Relaxed structures: IrMoO5

Shear strain was applied to IrMoO5 between [001] and [010]. The strain is the decrease of the right angle between them, in hundredths of a radian. Indices refer to the conventional cell of the ordered crystal (Pmma). Only the atoms relaxed in the strained cells.

IrMoO5 (Pmma), unstable to distortion according to a learned potential, relaxed in optB88-vdW (SIESTA):
{"group": "Pmma", "cell": {"a": 6.937, "b": 3.777, "c": 6.257}, "sites": [["Ir", "2b", 0, 0.5, 0], ["Mo", "2f", 0.25, 0.5, 0.54], ["O", "2a", 0, 0, 0], ["O", "2e", 0.25, 0, 0.5471], ["O", "2f", 0.25, 0.5, 0.8568], ["O", "4j", 0.0458, 0.5, 0.3207]]}

IrMoO5 (Pmma), +1.2% shear strain between [001] and [010], relaxed in PBEsol (VASP):
{"group": "P2_1/m", "cell": {"a": 3.748, "b": 6.865, "c": 6.197, "beta": 90.69}, "sites": [["Ir", "2b", 0.5, 0, 0], ["Mo", "2e", 0.4985, 0.75, 0.4596], ["O", "2a", 0, 0, 0], ["O", "2e", 0.0005, 0.25, 0.5458], ["O", "2e", 0.4993, 0.75, 0.1446], ["O", "4f", 0.4991, 0.0449, 0.3212]]}

IrMoO5 (Pmma), +1.2% shear strain between [001] and [010], relaxed in optB88-vdW (SIESTA):
{"group": "P2_1/m", "cell": {"a": 3.777, "b": 6.938, "c": 6.257, "beta": 90.69}, "sites": [["Ir", "2b", 0.5, 0, 0], ["Mo", "2e", 0.4985, 0.75, 0.46], ["O", "2a", 0, 0, 0], ["O", "2e", 0.0005, 0.25, 0.5471], ["O", "2e", 0.4991, 0.75, 0.1432], ["O", "4f", 0.4991, 0.0458, 0.3207]]}

IrMoO5 (Pmma), +2.4% shear strain between [001] and [010], relaxed in PBEsol (VASP):
{"group": "P2_1/m", "cell": {"a": 3.749, "b": 6.865, "c": 6.197, "beta": 91.38}, "sites": [["Ir", "2b", 0.5, 0, 0], ["Mo", "2e", 0.4971, 0.75, 0.4596], ["O", "2a", 0, 0, 0], ["O", "2e", 0.001, 0.25, 0.5458], ["O", "2e", 0.4986, 0.75, 0.1446], ["O", "4f", 0.4982, 0.045, 0.3212]]}

IrMoO5 (Pmma), +2.4% shear strain between [001] and [010], relaxed in optB88-vdW (SIESTA):
{"group": "P2_1/m", "cell": {"a": 3.777, "b": 6.938, "c": 6.257, "beta": 91.38}, "sites": [["Ir", "2b", 0.5, 0, 0], ["Mo", "2e", 0.4977, 0.75, 0.46], ["O", "2a", 0, 0, 0], ["O", "2e", 0.0009, 0.25, 0.547], ["O", "2e", 0.4984, 0.75, 0.1432], ["O", "4f", 0.498, 0.0458, 0.3207]]}

IrMoO5 (Pmma), +3.6% shear strain between [001] and [010], relaxed in r2SCAN (VASP) (doubtful):
{"group": "P2_1/m", "cell": {"a": 3.76, "b": 6.909, "c": 6.209, "beta": 92.06}, "sites": [["Ir", "2b", 0.5, 0, 0], ["Mo", "2e", 0.4857, 0.75, 0.4631], ["O", "2a", 0, 0, 0], ["O", "2e", 0.0025, 0.25, 0.5486], ["O", "2e", 0.4986, 0.75, 0.1473], ["O", "4f", 0.495, 0.0503, 0.3208]]}

IrMoO5 (Pmma), +3.6% shear strain between [001] and [010], relaxed in PBEsol (VASP):
{"group": "P2_1/m", "cell": {"a": 3.749, "b": 6.865, "c": 6.198, "beta": 92.06}, "sites": [["Ir", "2b", 0.5, 0, 0], ["Mo", "2e", 0.4957, 0.75, 0.4596], ["O", "2a", 0, 0, 0], ["O", "2e", 0.0014, 0.25, 0.5458], ["O", "2e", 0.4979, 0.75, 0.1446], ["O", "4f", 0.4973, 0.0449, 0.3212]]}

IrMoO5 (Pmma), +3.6% shear strain between [001] and [010], relaxed in optB88-vdW (SIESTA):
{"group": "P2_1/m", "cell": {"a": 3.778, "b": 6.938, "c": 6.258, "beta": 92.06}, "sites": [["Ir", "2b", 0.5, 0, 0], ["Mo", "2e", 0.4965, 0.75, 0.46], ["O", "2a", 0, 0, 0], ["O", "2e", 0.0013, 0.25, 0.547], ["O", "2e", 0.4977, 0.75, 0.1431], ["O", "4f", 0.497, 0.0458, 0.3207]]}
